Trigonal Mg3ZrCu4 from first principles

The starting structure is a calculated one from the Alexandria database (agm005939426).

Structure relaxed by r2SCAN in our DFT code. Also run on that structure: the hybrid HISS (our DFT code). Relaxed separately: PBEsol (our DFT code) and the machine-learned potential MACE-MPA-0.

Computing times, on virtual CPUs of a shared AMD EPYC server
Method | k-points | One run
r2SCAN (our DFT code) | 11×11×11 | 1.9 min on 2 CPUs
r2SCAN (VASP) | 11×11×11 | not given
PBEsol (our DFT code) | 11×11×11 | 85 s on 1 CPU
r2SCAN (our DFT code, second run) | 11×11×11 | 63 s on 1 CPU
HSE06 (our DFT code) | 10×10×10 | 42 s on 16 CPUs
HISS (our DFT code) | 10×10×10 | 41 s on 16 CPUs
MACE-MPA-0 | n/a | under 1 s on 1 CPU
One run is the wall time to compute the 8-atom cell from scratch, at fixed geometry with those k-points, plus any analysis of its bands, orbitals and charges, which differs between methods.

HISS tends to make a metal's bands too wide and its moments too large, so a GGA is often nearer to measurement. HISS is a doubly range-separated hybrid on PBE, with exact exchange only at middle range. The density of states is a broadened average over interpolated bands, and can be 20% or more from the value at the Fermi level itself.

The crystal is trigonal (R-3m). Its primitive cell in POSCAR format:
Mg3ZrCu4
1.0
-4.4534 0 0
2.2267 -3.8568 0
2.2267 1.2856 7.335
Mg Cu Zr
3 4 1
Direct
0 0 0
0.5042 0.2521 0.7563
0.4958 0.7479 0.2437
0.2488 0.1244 0.3732
0.7512 0.8756 0.6268
0.7533 0.3766 0.1299
0.2467 0.6234 0.8701
0 0.5 0.5

Property | Method and value
Formation energy (eV/atom) | r2SCAN gives −0.083, PBEsol gives −0.081, MACE-MPA-0 gives −0.102
Volume per atom (Å³) | r2SCAN gives 15.75, PBEsol gives 15.52, MACE-MPA-0 gives 16.10
Bulk modulus (GPa) | PBEsol gives 89, MACE-MPA-0 gives 75
Density of states at E_F (states/eV per atom) | r2SCAN gives 0.41, PBEsol gives 0.43, HISS gives 0.33
Shear modulus (GPa) | PBEsol gives 39, MACE-MPA-0 gives 33
Debye temperature from elasticity (K) | PBEsol gives 351, MACE-MPA-0 gives 325
Highest phonon at Γ (cm⁻¹) | PBEsol gives 277, MACE-MPA-0 gives 254

It has no band gap in r2SCAN. It has none in HSE06 or HISS either.

At 0 K, PBEsol finds no imaginary vibration at the zone centre.